Relaxed structures: Mg2ZrFeRh4

In Mg2ZrFeRh4, one Mg atom in 8 (site 1 of 2) was replaced by Li, Cu or Sn. All runs used one cell of 32 atoms, in which the atoms and the lattice relaxed.

Mg2ZrFeRh4 (P4/mmm), spin-polarized, relaxed in r2SCAN:
{"group": "P4/mmm", "cell": {"a": 4.382, "c": 6.236}, "sites": [["Fe", "1c", 0.5, 0.5, 0], ["Mg", "1a", 0, 0, 0], ["Mg", "1d", 0.5, 0.5, 0.5], ["Rh", "4i", 0, 0.5, 0.2383], ["Zr", "1b", 0, 0, 0.5]]}

Li substituting for Mg (site 1 of 2) in Mg2ZrFeRh4 (P4/mmm), 1 in 8, spin-polarized, relaxed in r2SCAN:
{"group": "I4/mmm", "cell": {"a": 8.75, "c": 12.399}, "sites": [["Fe", "8h", 0.2491, 0.2491, 0], ["Li", "2a", 0, 0, 0], ["Mg", "2b", 0, 0, 0.5], ["Mg", "4c", 0, 0.5, 0], ["Mg", "8f", 0.25, 0.25, 0.25], ["Rh", "16n", 0, 0.2479, 0.1176], ["Rh", "16n", 0, 0.2496, 0.3805], ["Zr", "4d", 0, 0.5, 0.25], ["Zr", "4e", 0, 0, 0.2472]]}

Li substituting for Mg (site 1 of 2) in Mg2ZrFeRh4 (P4/mmm), 1 in 8, spin-polarized, relaxed in PBEsol:
{"group": "I4/mmm", "cell": {"a": 8.695, "c": 12.319}, "sites": [["Fe", "8h", 0.2492, 0.2492, 0], ["Li", "2a", 0, 0, 0], ["Mg", "2b", 0, 0, 0.5], ["Mg", "4c", 0, 0.5, 0], ["Mg", "8f", 0.25, 0.25, 0.25], ["Rh", "16n", 0, 0.2473, 0.1169], ["Rh", "16n", 0, 0.2497, 0.3809], ["Zr", "4d", 0, 0.5, 0.25], ["Zr", "4e", 0, 0, 0.2473]]}

Cu substituting for Mg (site 1 of 2) in Mg2ZrFeRh4 (P4/mmm), 1 in 8, spin-polarized, relaxed in r2SCAN:
{"group": "I4/mmm", "cell": {"a": 8.768, "c": 12.368}, "sites": [["Cu", "2a", 0, 0, 0], ["Fe", "8h", 0.2492, 0.2492, 0], ["Mg", "2b", 0, 0, 0.5], ["Mg", "4c", 0, 0.5, 0], ["Mg", "8f", 0.25, 0.25, 0.25], ["Rh", "16n", 0, 0.2491, 0.3802], ["Rh", "16n", 0, 0.2496, 0.1174], ["Zr", "4d", 0, 0.5, 0.25], ["Zr", "4e", 0, 0, 0.2449]]}

Cu substituting for Mg (site 1 of 2) in Mg2ZrFeRh4 (P4/mmm), 1 in 8, spin-polarized, relaxed in PBEsol:
{"group": "I4/mmm", "cell": {"a": 8.715, "c": 12.286}, "sites": [["Cu", "2a", 0, 0, 0], ["Fe", "8h", 0.249, 0.249, 0], ["Mg", "2b", 0, 0, 0.5], ["Mg", "4c", 0, 0.5, 0], ["Mg", "8f", 0.25, 0.25, 0.25], ["Rh", "16n", 0, 0.2491, 0.3805], ["Rh", "16n", 0, 0.2495, 0.1169], ["Zr", "4d", 0, 0.5, 0.25], ["Zr", "4e", 0, 0, 0.2449]]}

Sn substituting for Mg (site 1 of 2) in Mg2ZrFeRh4 (P4/mmm), 1 in 8, spin-polarized, relaxed in r2SCAN:
{"group": "I4/mmm", "cell": {"a": 8.78, "c": 12.563}, "sites": [["Fe", "8h", 0.2467, 0.2467, 0.5], ["Mg", "2b", 0, 0, 0.5], ["Mg", "4c", 0, 0.5, 0], ["Mg", "8f", 0.25, 0.25, 0.25], ["Rh", "16n", 0, 0.2502, 0.3806], ["Rh", "16n", 0, 0.2516, 0.1199], ["Sn", "2a", 0, 0, 0], ["Zr", "4d", 0, 0.5, 0.25], ["Zr", "4e", 0, 0, 0.2517]]}

Sn substituting for Mg (site 1 of 2) in Mg2ZrFeRh4 (P4/mmm), 1 in 8, spin-polarized, relaxed in PBEsol:
{"group": "I4/mmm", "cell": {"a": 8.73, "c": 12.48}, "sites": [["Fe", "8h", 0.2468, 0.2468, 0.5], ["Mg", "2b", 0, 0, 0.5], ["Mg", "4c", 0, 0.5, 0], ["Mg", "8f", 0.25, 0.25, 0.25], ["Rh", "16n", 0, 0.2503, 0.3808], ["Rh", "16n", 0, 0.2516, 0.1197], ["Sn", "2a", 0, 0, 0], ["Zr", "4d", 0, 0.5, 0.25], ["Zr", "4e", 0, 0, 0.2518]]}
